Relaxed structures: MoSi2

A uniaxial stress strained MoSi2 along [11-20]. Positive strain is tensile. The atoms and the rest of the lattice relaxed, so that the only stress is the imposed one.

MoSi2 (P6222), relaxed in HSE06 (VASP):
{"group": "P6_222", "cell": {"a": 4.57, "c": 6.552}, "sites": [["Mo", "3c", 0, 0.5, "2/3"], ["Si", "6i", 0.1638, 0.3276, 0]]}

MoSi2 (P6222), relaxed in TPSS (VASP):
{"group": "P6_222", "cell": {"a": 4.583, "c": 6.581}, "sites": [["Mo", "3c", 0, 0.5, "2/3"], ["Si", "6i", 0.1638, 0.3275, 0]]}

MoSi2 (P6222), -0.5% uniaxial strain along [11-20], relaxed in HSE06 (VASP):
{"group": "C222", "cell": {"a": 4.546, "b": 7.919, "c": 6.561}, "sites": [["Mo", "2c", 0, 0.5, 0.5], ["Mo", "4k", 0.25, 0.25, 0.8333], ["Si", "4h", 0, 0.1637, 0.5], ["Si", "8l", 0.2458, 0.0819, 0.1666]]}

MoSi2 (P6222), -0.5% uniaxial strain along [11-20], relaxed in PBEsol (VASP):
{"group": "C222", "cell": {"a": 4.554, "b": 7.931, "c": 6.579}, "sites": [["Mo", "2c", 0, 0.5, 0.5], ["Mo", "4k", 0.25, 0.25, 0.8333], ["Si", "4h", 0, 0.1641, 0.5], ["Si", "8l", 0.2463, 0.0821, 0.1666]]}

MoSi2 (P6222), -0.5% uniaxial strain along [11-20], relaxed in r2SCAN (VASP):
{"group": "C222", "cell": {"a": 4.564, "b": 7.948, "c": 6.588}, "sites": [["Mo", "2c", 0, 0.5, 0.5], ["Mo", "4k", 0.25, 0.25, 0.8333], ["Si", "4h", 0, 0.1637, 0.5], ["Si", "8l", 0.2458, 0.0819, 0.1666]]}

MoSi2 (P6222), -1% uniaxial strain along [11-20], relaxed in HSE06 (VASP):
{"group": "C222", "cell": {"a": 4.523, "b": 7.923, "c": 6.57}, "sites": [["Mo", "2c", 0, 0.5, 0.5], ["Mo", "4k", 0.25, 0.25, 0.8332], ["Si", "4h", 0, 0.1636, 0.5], ["Si", "8l", 0.2459, 0.082, 0.1666]]}

MoSi2 (P6222), -1% uniaxial strain along [11-20], relaxed in PBEsol (VASP):
{"group": "C222", "cell": {"a": 4.531, "b": 7.936, "c": 6.588}, "sites": [["Mo", "2c", 0, 0.5, 0.5], ["Mo", "4k", 0.25, 0.25, 0.8333], ["Si", "4h", 0, 0.1641, 0.5], ["Si", "8l", 0.2464, 0.0821, 0.1666]]}

MoSi2 (P6222), -1% uniaxial strain along [11-20], relaxed in r2SCAN (VASP):
{"group": "C222", "cell": {"a": 4.541, "b": 7.952, "c": 6.597}, "sites": [["Mo", "2c", 0, 0.5, 0.5], ["Mo", "4k", 0.25, 0.25, 0.8333], ["Si", "4h", 0, 0.1637, 0.5], ["Si", "8l", 0.2459, 0.082, 0.1666]]}

MoSi2 (P6222), -1.5% uniaxial strain along [11-20], relaxed in HSE06 (VASP):
{"group": "C222", "cell": {"a": 4.501, "b": 7.927, "c": 6.579}, "sites": [["Mo", "2c", 0, 0.5, 0.5], ["Mo", "4k", 0.25, 0.25, 0.8332], ["Si", "4h", 0, 0.1636, 0.5], ["Si", "8l", 0.246, 0.082, 0.1666]]}

MoSi2 (P6222), -1.5% uniaxial strain along [11-20], relaxed in PBEsol (VASP):
{"group": "C222", "cell": {"a": 4.508, "b": 7.941, "c": 6.596}, "sites": [["Mo", "2c", 0, 0.5, 0.5], ["Mo", "4k", 0.25, 0.25, 0.8334], ["Si", "4h", 0, 0.164, 0.5], ["Si", "8l", 0.2465, 0.0821, 0.1666]]}

MoSi2 (P6222), -1.5% uniaxial strain along [11-20], relaxed in r2SCAN (VASP):
{"group": "C222", "cell": {"a": 4.518, "b": 7.957, "c": 6.605}, "sites": [["Mo", "2c", 0, 0.5, 0.5], ["Mo", "4k", 0.25, 0.25, 0.8333], ["Si", "4h", 0, 0.1637, 0.5], ["Si", "8l", 0.246, 0.082, 0.1666]]}

MoSi2 (P6222), -1.5% uniaxial strain along [11-20], relaxed in TPSS (VASP):
{"group": "C222", "cell": {"a": 4.515, "b": 7.953, "c": 6.606}, "sites": [["Mo", "2c", 0, 0.5, 0.5], ["Mo", "4k", 0.25, 0.25, 0.8333], ["Si", "4h", 0, 0.1637, 0.5], ["Si", "8l", 0.2459, 0.0819, 0.1666]]}

MoSi2 (P6222), -1.5% uniaxial strain along [11-20], other dimensions held, relaxed in HSE06 (VASP):
{"group": "C222", "cell": {"a": 4.501, "b": 7.914, "c": 6.553}, "sites": [["Mo", "2c", 0, 0.5, 0.5], ["Mo", "4k", 0.25, 0.25, 0.8332], ["Si", "4h", 0, 0.1636, 0.5], ["Si", "8l", 0.2459, 0.082, 0.1666]]}

MoSi2 (P6222), -1.5% uniaxial strain along [11-20], other dimensions held, relaxed in PBEsol (VASP):
{"group": "C222", "cell": {"a": 4.508, "b": 7.927, "c": 6.57}, "sites": [["Mo", "2c", 0, 0.5, 0.5], ["Mo", "4k", 0.25, 0.25, 0.8334], ["Si", "4h", 0, 0.164, 0.5], ["Si", "8l", 0.2464, 0.0821, 0.1666]]}

MoSi2 (P6222), -1.5% uniaxial strain along [11-20], other dimensions held, relaxed in r2SCAN (VASP):
{"group": "C222", "cell": {"a": 4.518, "b": 7.944, "c": 6.579}, "sites": [["Mo", "2c", 0, 0.5, 0.5], ["Mo", "4k", 0.25, 0.25, 0.8333], ["Si", "4h", 0, 0.1636, 0.5], ["Si", "8l", 0.2459, 0.0819, 0.1666]]}
